Tetragonal LiVN2 from first principles

The starting structure is a calculated one from the Alexandria database (agm002846625).

Method
Structure relaxed by r2SCAN in our DFT code. Also run on that structure: RPA@r2SCAN (VASP). Relaxed separately: the hybrid HSE06 (our DFT code) and PBEsol (our DFT code).

Computing times, on virtual CPUs of a shared AMD EPYC server
Method | k-points | One run
r2SCAN (our DFT code) | 8×8×8 | 41 s on 1 CPU
PBEsol (our DFT code) | 8×8×8 | 23 s on 1 CPU
revTPSS (VASP) | 8×8×8 | not given
DSH (VASP) | 5×5×5 | not given
HSE06 (our DFT code) | 4×4×4 | 38 s on 1 CPU
RPA@r2SCAN (VASP) | n/a | not given
One run is the wall time to compute the 8-atom cell from scratch, at fixed geometry with those k-points, plus any analysis of its bands, orbitals and charges, which differs between methods. One run of DSH (VASP) leaves out the run for its permittivity. Semilocal runs correct the energies, forces and stresses of HSE06 (our DFT code) for a coarse k-mesh, and a single run's time leaves them out. The RPA's time for a cell covers about twenty starts of its program, on the primitive cell and several k-meshes, which count as one run.

The RPA's numerical error is about 5 meV per atom in a crystal with a clear gap and 15 in one without, or at times three times that, so it doesn't resolve smaller differences. The HSE06 k-mesh is coarse, which can put its gap about 0.05 eV off.

Structure
The crystal is tetragonal (I-42d). Its primitive cell in POSCAR format:
LiVN2
1.0
-2.3174 2.3174 4.1856
2.3174 -2.3174 4.1856
2.3174 2.3174 -4.1856
Li N V
2 4 2
Direct
0.75 0.25 0.5
0 0 0
0.5677 0.625 0.4427
0.375 0.8177 0.9427
0.1823 0.125 0.5573
0.875 0.4323 0.0573
0.25 0.75 0.5
0.5 0.5 0

Li has 4 N at 2.11 Å; V has 4 N at 1.80 Å.

Stability
At 0 K, r2SCAN finds no imaginary vibration at the zone centre.

Properties
Band gap (eV): r2SCAN gives 1.65, HSE06 gives 2.32, PBEsol gives 1.37
Formation energy (eV/atom): r2SCAN gives −0.999, HSE06 gives −0.893, PBEsol gives −0.890, RPA@r2SCAN gives −0.731
Volume per atom (Å³): r2SCAN gives 11.24, HSE06 gives 11.14, PBEsol gives 11.13
Mean static permittivity: r2SCAN gives 20.0, PBEsol gives 20.6
Bulk modulus (GPa): HSE06 gives 94, PBEsol gives 89
Harmonic-mean electron mass (m_e): r2SCAN gives 0.626, HSE06 gives 0.580, PBEsol gives 0.613

In r2SCAN the gap is indirect; the valence edge is mainly N p; the conduction edge is mainly V d.